Computed properties of ZrTiSb2O (C2/m)

ZrTiSb2O was modelled from Hf2N2O (C2/m) by replacing Hf by Ti, then replacing 50% of the Ti by Zr in an ordered pattern, then replacing N by Sb.

We optimised the atoms and lattice with plane-wave r2SCAN in our DFT code, keeping the symmetry. For comparison we relaxed it with the hybrid HSE06 (our DFT code), PBEsol (our DFT code) and the machine-learned potential SevenNet-0.

Computing times, on virtual CPUs of a shared Intel Xeon server
Method | k-points | One run
r2SCAN (our DFT code) | 8×8×5 | 2.6 min on 2 CPUs
PBEsol (our DFT code) | 8×8×5 | 3 min on 1 CPU
MVS (VASP) | 8×8×5 | not given
r2SCAN+D3(BJ) (our DFT code) | 8×8×5 | 1.7 min on 2 CPUs
HISS+SOC (our DFT code) | 4×4×3 | 14 min on 8 CPUs
HSE06 (our DFT code) | 8×8×5 | 1.8 min on 12 CPUs
SevenNet-0 | n/a | under 1 s on 1 CPU
PBEsol+DMFT (w2dynamics) | 8×8×8 | not given
One run is the wall time to compute the 10-atom cell from scratch, at fixed geometry with those k-points, plus any analysis of its bands, orbitals and charges, which differs between methods. DMFT's k-points and times are for primitive cells, which can have fewer atoms, and one run covers its bands and all the iterations of its loop.

The cell's proportions changed by 39% as it relaxed. HSE06 tends to make a metal's bands too wide and its moments too large, so a GGA is often nearer to measurement. The density of states is a broadened average over interpolated bands, and can be 20% or more from the value at the Fermi level itself.

{"space_group": "C2/m (No. 12)", "abc_angstrom": [11.451, 5.696, 8.287], "angles": [90, 126.91, 90], "sites": [["Sb", "4i", 0.1671, 0, 0.0917], ["Sb", "4i", 0.5844, 0, 0.3192], ["O", "4i", 0.1201, 0, 0.6574], ["Zr", "4i", 0.0755, 0, 0.3715], ["Ti", "4i", 0.6978, 0, 0.0888]]}

Property | Method and value
Formation energy (eV/atom) | r2SCAN gives −1.318, HSE06 gives −1.265, PBEsol gives −1.202, SevenNet-0 gives −1.217
Volume per atom (Å³) | r2SCAN gives 21.61, HSE06 gives 21.44, PBEsol gives 20.73, SevenNet-0 gives 20.52
Density of states at E_F (states/eV per atom) | r2SCAN gives 0.39, HSE06 gives 0.23, PBEsol gives 0.48
Highest phonon at Γ (cm⁻¹) | r2SCAN gives 689, PBEsol gives 671, SevenNet-0 gives 530

It has no band gap in r2SCAN. It has none in HSE06 either. Dynamical mean-field theory (PBEsol+DMFT in w2dynamics; U = 4.6 eV and J = 0.57 eV on Ti d; a static U of 8 eV on O p and 2 eV on Sb p) describes the paramagnet at 600 K. Such results depend on U and J, and some true Mott insulators stay metals. The paramagnet is a Fermi liquid. It has a mass enhancement of 1.3 and no large unscreened d moment.

At 0 K, r2SCAN finds no imaginary vibration at the zone centre, though SevenNet-0 finds a vibration that is very soft or unstable.